Relaxed structures: MnHgC4N4Se4

In MnHgC4N4Se4, one C atom in 8 was replaced by B, Si or Ga. All runs used one cell of 28 atoms, in which the atoms and the lattice relaxed.

MnHgC4N4Se4 (I-4), spin-polarized, relaxed in PBEsol:
{"group": "I-4", "cell": {"a": 11.33, "c": 4.86}, "sites": [["C", "8g", 0.0679, 0.7203, 0.1151], ["Hg", "2a", 0, 0, 0], ["Mn", "2d", 0, 0.5, 0.75], ["N", "8g", 0.0416, 0.6379, 0.9819], ["Se", "8g", 0.111, 0.8445, 0.3224]]}

MnHgC4N4Se4 (started in I-4), spin-polarized, relaxed in r2SCAN:
{"group": "C2", "cell": {"a": 16.221, "b": 4.812, "c": 11.471, "beta": 134.99}, "sites": [["C", "4c", 0.0727, 0.8849, 0.3519], ["C", "4c", 0.2208, 0.6152, 0.7936], ["Hg", "2a", 0, 0.9999, 0], ["Mn", "2b", 0, 0.2501, 0.5], ["N", "4c", 0.0446, 0.0123, 0.4056], ["N", "4c", 0.139, 0.4879, 0.6838], ["Se", "4c", 0.1184, 0.6851, 0.2739], ["Se", "4c", 0.1554, 0.3148, 0.037]]}

B substituting for C in MnHgC4N4Se4 (I-4), 1 in 8, spin-polarized, relaxed in PBEsol:
28
Lattice="-5.1993 5.0697 2.6776 5.8869 5.7744 2.6374 0.0279 -0.0349 -10.5337" pbc="T T T"
Hg -5.022 5.18 -7.719
C 2.751 5.214 -7.331
B -1.877 5.678 -7.271
Se -1.237 1.666 -6.814
Se 4.093 4.737 -6.262
Se -3.257 6.175 -6.109
C -0.624 2.989 -5.769
C 1.157 7.784 -5.759
N -0.228 3.86 -5.089
N 0.8 6.907 -5.065
Mn 0.304 5.366 -3.928
N 1.866 4.875 -2.807
N -1.233 5.793 -2.752
C 2.788 4.651 -2.114
C -2.154 5.933 -2.036
Se 1.899 9.051 -1.624
Se -1.139 1.871 -1.523
Se 4.173 4.31 -1.013
Se -3.53 6.197 -0.917
C 1.46 7.617 -0.653
C -0.639 3.279 -0.554
N 1.189 6.663 -0.015
N -0.322 4.224 0.072
Hg 0.637 10.73 0.087
Mn 0.373 5.51 1.279
N -0.933 5.461 2.453
N 1.815 5.53 2.507
Se 1.715 9.139 3.709

B substituting for C in MnHgC4N4Se4 (I-4), 1 in 8, spin-polarized, relaxed in HSE06 (doubtful: it relaxed to a cell whose proportions differ from the given one's by over 8%):
28
Lattice="-5.2602 5.1625 2.9716 6.0265 5.8999 3.0269 -0.0652 -0.0649 -11.8161" pbc="T T T"
Hg 0.066 0.117 -11.669
C 2.686 5.42 -8.26
B -1.961 5.671 -8.262
Se -1.12 1.719 -7.498
Se 3.998 5.022 -7.126
Se -3.343 6.06 -7.062
C -0.54 3.02 -6.405
C 0.969 7.94 -6.357
N -0.186 3.877 -5.711
N 0.694 7.062 -5.654
Mn 0.303 5.434 -4.463
N 1.928 5.006 -3.268
N -1.27 5.774 -3.176
C 2.813 4.796 -2.55
C -2.167 5.891 -2.451
Se 1.909 9.053 -1.568
Se -1.044 2.089 -1.432
Se 4.147 4.462 -1.389
Se -3.526 6.1 -1.301
C 1.504 7.695 -0.484
C -0.576 3.445 -0.376
Hg 0.703 10.888 0.06
N 1.251 6.8 0.214
N -0.283 4.349 0.292
Mn 0.392 5.655 1.57
N -0.924 5.558 2.746
N 1.868 5.713 2.834
Se 1.51 9.33 4.347

Si substituting for C in MnHgC4N4Se4 (I-4), 1 in 8, spin-polarized, relaxed in PBEsol:
28
Lattice="-6.2733 5.9518 2.4179 5.6753 5.4105 2.2594 0.1395 -0.0398 -9.2458" pbc="T T T"
N 1.451 4.905 -7.096
Hg 5.391 5.607 -6.67
C 2.361 4.57 -6.437
Se -1.259 1.985 -5.976
Se -4.313 7.077 -5.735
Se 3.765 4.047 -5.43
C -0.859 3.347 -4.882
C 0.576 8.282 -4.87
Hg 0.025 0.046 -4.712
N -0.643 4.262 -4.179
N 0.299 7.393 -4.161
Mn -0.217 5.82 -3.019
N 1.516 5.28 -2.191
N -1.871 6.336 -1.988
Se -1.404 1.601 -1.739
C 2.492 4.801 -1.747
C -2.84 6.612 -1.39
Se 0.94 9.758 -1.428
Se 3.926 4.018 -1.011
C -0.88 3.109 -0.891
Se -4.335 7.092 -0.482
C 0.564 8.276 -0.455
N -0.524 4.081 -0.334
N 0.355 7.269 0.114
Mn -0.203 5.554 0.999
N -1.794 5.804 1.9
Si -3.38 5.965 1.942
Se 0.75 9.653 3.182

Si substituting for C in MnHgC4N4Se4 (I-4), 1 in 8, spin-polarized, relaxed in r2SCAN:
28
Lattice="-6.2401 5.8932 2.409 5.7972 5.485 2.3307 0.0768 -0.0065 -9.4536" pbc="T T T"
N 1.508 4.867 -7.321
Hg 5.36 5.782 -6.781
C 2.406 4.552 -6.653
Se -1.38 1.993 -6.047
Se -4.436 7.079 -5.833
Se 3.802 4.055 -5.629
C -0.841 3.352 -5.012
C 0.796 8.374 -5.026
Hg 0.026 0.074 -4.794
N 0.486 7.471 -4.365
N -0.535 4.252 -4.339
Mn -0.111 5.877 -3.185
N 1.621 5.333 -2.251
N -1.836 6.414 -2.213
C 2.58 4.841 -1.804
Se -1.55 1.662 -1.705
C -2.826 6.683 -1.66
Se 1.037 9.697 -1.471
Se 4.008 4.04 -1.085
C -0.968 3.168 -0.908
Se -4.314 7.166 -0.772
C 0.622 8.254 -0.474
N -0.577 4.132 -0.382
N 0.376 7.29 0.133
Mn -0.191 5.55 1.073
N -1.729 5.794 2.16
Si -3.298 5.813 2.297
Se 1.098 9.742 3.282

Ga substituting for C in MnHgC4N4Se4 (I-4), 1 in 8, spin-polarized, relaxed in PBEsol:
28
Lattice="-6.0078 5.7839 2.5518 5.3136 5.3621 1.9986 0.5226 0.3113 -9.7612" pbc="T T T"
Hg 0.423 0.759 -9.388
C 2.644 5.018 -7.27
Ga -2.276 5.814 -6.597
Se -1.128 1.851 -6.409
Se 4.014 4.352 -6.32
C -1.029 3.441 -5.658
N -1.06 4.588 -5.29
Se -3.649 7.099 -5.267
C 0.935 8.368 -5.335
N 0.393 7.467 -4.813
Mn -0.295 5.863 -3.842
N 1.308 5.074 -2.984
N -1.725 6.286 -2.545
C 2.261 4.78 -2.361
Se 0.876 9.566 -1.865
C -2.59 6.567 -1.8
Se -1.1 1.841 -1.595
Se 3.647 4.262 -1.359
C 0.583 8.059 -0.917
C -0.748 3.374 -0.716
Se -3.923 7.021 -0.688
N 0.439 7.078 -0.276
Hg -0.417 11.214 -0.247
N -0.53 4.353 -0.099
Mn -0.234 5.818 0.96
Se -4.131 4.023 1.49
N 1.227 5.148 1.867
N -1.501 6.036 1.934
